Relaxed structures: CoNi2Cu

Films of CoNi2Cu with (110) faces were cut to different thicknesses. Each has the bulk's composition, and bare surfaces. The in-plane lattice was held at the bulk's, and all atoms relaxed.

The (110) surface of CoNi2Cu (P4mm), 3.5 Å film, spin-polarized, relaxed in PBE (VASP):
8
Lattice="7.1696 0 0 0 3.5258 0 0 0 14.7629" pbc="T T F"
Cu 3.619 1.763 6.483
Co 1.751 0 6.629
Ni 5.408 0 6.557
Ni 7.146 1.763 6.562
Co 1.751 1.763 8.133
Ni 7.146 0 8.201
Ni 5.408 1.763 8.206
Cu 3.619 0 8.28

The (110) surface of CoNi2Cu (P4mm), 5.3 Å film, spin-polarized, relaxed in PBE (VASP):
12
Lattice="7.1696 0 0 0 3.5258 0 0 0 16.5258" pbc="T T F"
Ni 5.431 0 6.538
Cu 3.597 1.763 6.474
Co 1.706 0 6.564
Ni 0.011 1.763 6.569
Ni 0.009 0 8.263
Cu 3.607 0 8.263
Co 1.763 1.763 8.263
Ni 5.396 1.763 8.263
Co 1.706 0 9.962
Ni 5.431 0 9.987
Ni 0.011 1.763 9.957
Cu 3.597 1.763 10.052

The (110) surface of CoNi2Cu (P4mm), 7.1 Å film, spin-polarized, relaxed in PBE (VASP):
16
Lattice="7.1696 0 0 0 3.5258 0 0 0 18.2887" pbc="T T F"
Ni 5.434 0 6.547
Cu 3.601 1.763 6.458
Co 1.709 0 6.591
Ni 7.166 1.763 6.574
Cu 3.601 0 8.24
Co 1.757 1.763 8.211
Ni 5.4 1.763 8.243
Ni 0.01 0 8.282
Ni 5.4 0 10.045
Ni 0.01 1.763 10.007
Cu 3.601 1.763 10.048
Co 1.757 0 10.078
Ni 7.166 0 11.715
Co 1.709 1.763 11.698
Ni 5.434 1.763 11.742
Cu 3.601 0 11.83
